Trigonal HfWCTi from first principles

HfWCTi was derived from HfMoCSi (R3m; itself made from TaC by substitution) by replacing Mo by W, then replacing Si by Ti.

Structure relaxed by PBEsol in a DFT program. Relaxed separately: the machine-learned potential MACE-MPA-0.

Computing times, on virtual CPUs of a shared Intel Xeon (Granite Rapids) server
Method | k-points | One run
PBEsol | 13×13×13 | 2.1 min on 6 CPUs
MACE-MPA-0 | n/a | under 1 s on 1 CPU
One run is the wall time to compute the 4-atom cell from scratch, at fixed geometry with those k-points, plus any analysis of its bands, orbitals and charges, which differs between methods.

The density of states is a broadened average over interpolated bands, and can be 20% or more from the value at the Fermi level itself. The formation energy's elemental references include diamond-cubic C. The Fermi velocity is from interpolated bands, which at times puts it 10 to 20% too low. The spins were started parallel, and another order may lie lower.

{"space_group": "R3m (No. 160, hexagonal axes)", "abc_angstrom": [3.044, 3.044, 22.132], "angles": [90, 90, 120], "sites": [["C", "3a", 0, 0, 0.2544], ["Ti", "3a", 0, 0, 0.7461], ["W", "3a", 0, 0, 0.9743], ["Hf", "3a", 0, 0, 0.5252]]}

Property | Method and value
Formation energy (eV/atom) | PBEsol gives −0.215, MACE-MPA-0 gives −0.277
Spin moment per atom (μB) | PBEsol gives 0.10
Volume per atom (Å³) | PBEsol gives 14.80, MACE-MPA-0 gives 15.13
Bulk modulus (GPa) | MACE-MPA-0 gives 161
Density of states at E_F (states/eV per atom) | PBEsol gives 1.21
Mean Fermi velocity (10⁵ m/s) | PBEsol gives 2.0

It has no band gap in PBEsol, and the states at the Fermi level are mainly Ti d and W d.

At 0 K, MACE-MPA-0 finds no imaginary vibration in a supercell of 64 atoms.